Relaxed structures: La3AlC

In La3AlC, a fraction x of the Al atoms was replaced by In. Every composition used one cell of 10 atoms with 2 of these sites, and the atoms and the lattice relaxed.

La3AlC (Pm-3m), relaxed in AM05 (VASP):
{"group": "Pm-3m", "cell": {"a": 5.134}, "sites": [["Al", "1a", 0, 0, 0], ["C", "1b", 0.5, 0.5, 0.5], ["La", "3c", 0, 0.5, 0.5]]}

La3AlC (Pm-3m), relaxed in TPSS (VASP):
{"group": "Pm-3m", "cell": {"a": 5.19}, "sites": [["Al", "1a", 0, 0, 0], ["C", "1b", 0.5, 0.5, 0.5], ["La", "3c", 0, 0.5, 0.5]]}

La3AlC (Pm-3m), relaxed in N12-SX (VASP):
{"group": "Pm-3m", "cell": {"a": 5.238}, "sites": [["Al", "1a", 0, 0, 0], ["C", "1b", 0.5, 0.5, 0.5], ["La", "3c", 0, 0.5, 0.5]]}

La6AlInC2 (Fm-3m), relaxed in PBEsol (our DFT code):
{"group": "Fm-3m", "cell": {"a": 10.298}, "sites": [["Al", "4b", 0, 0, 0.5], ["C", "8c", 0.25, 0.25, 0.25], ["In", "4a", 0, 0, 0], ["La", "24d", 0, 0.25, 0.25]]}

La6AlInC2 (Fm-3m), relaxed in AM05 (VASP):
{"group": "Fm-3m", "cell": {"a": 10.306}, "sites": [["Al", "4b", 0, 0, 0.5], ["C", "8c", 0.25, 0.25, 0.25], ["In", "4a", 0, 0, 0], ["La", "24d", 0, 0.25, 0.25]]}

La6AlInC2 (Fm-3m), relaxed in OFR2 (VASP):
{"group": "Fm-3m", "cell": {"a": 10.359}, "sites": [["Al", "4b", 0, 0, 0.5], ["C", "8c", 0.25, 0.25, 0.25], ["In", "4a", 0, 0, 0], ["La", "24d", 0, 0.25, 0.25]]}

La6AlInC2 (Fm-3m), relaxed in TPSS (VASP):
{"group": "Fm-3m", "cell": {"a": 10.414}, "sites": [["Al", "4b", 0, 0, 0.5], ["C", "8c", 0.25, 0.25, 0.25], ["In", "4a", 0, 0, 0], ["La", "24d", 0, 0.25, 0.25]]}

La6AlInC2 (Fm-3m), relaxed in HSE06 (our DFT code):
{"group": "Fm-3m", "cell": {"a": 10.486}, "sites": [["Al", "4b", 0, 0, 0.5], ["C", "8c", 0.25, 0.25, 0.25], ["In", "4a", 0, 0, 0], ["La", "24d", 0, 0.25, 0.25]]}

La6AlInC2 (Fm-3m), relaxed in N12-SX (VASP):
{"group": "Fm-3m", "cell": {"a": 10.506}, "sites": [["Al", "4b", 0, 0, 0.5], ["C", "8c", 0.25, 0.25, 0.25], ["In", "4a", 0, 0, 0], ["La", "24d", 0, 0.25, 0.25]]}

La6AlInC2 (Fm-3m), relaxed in LDA (CP2K):
{"group": "Fm-3m", "cell": {"a": 10.272}, "sites": [["Al", "4b", 0, 0, 0.5], ["C", "8c", 0.25, 0.25, 0.25], ["In", "4a", 0, 0, 0], ["La", "24d", 0, 0.25, 0.25]]}

La3InC (Pm-3m), relaxed in r2SCAN (our DFT code):
{"group": "Pm-3m", "cell": {"a": 5.255}, "sites": [["C", "1b", 0.5, 0.5, 0.5], ["In", "1a", 0, 0, 0], ["La", "3c", 0, 0.5, 0.5]]}

La3InC (Pm-3m), relaxed in OFR2 (VASP):
{"group": "Pm-3m", "cell": {"a": 5.195}, "sites": [["C", "1b", 0.5, 0.5, 0.5], ["In", "1a", 0, 0, 0], ["La", "3c", 0, 0.5, 0.5]]}

La3InC (Pm-3m), relaxed in HSE06 (our DFT code):
{"group": "Pm-3m", "cell": {"a": 5.26}, "sites": [["C", "1b", 0.5, 0.5, 0.5], ["In", "1a", 0, 0, 0], ["La", "3c", 0, 0.5, 0.5]]}

La3InC (Pm-3m), relaxed in LDA (CP2K):
{"group": "Pm-3m", "cell": {"a": 5.149}, "sites": [["C", "1b", 0.5, 0.5, 0.5], ["In", "1a", 0, 0, 0], ["La", "3c", 0, 0.5, 0.5]]}
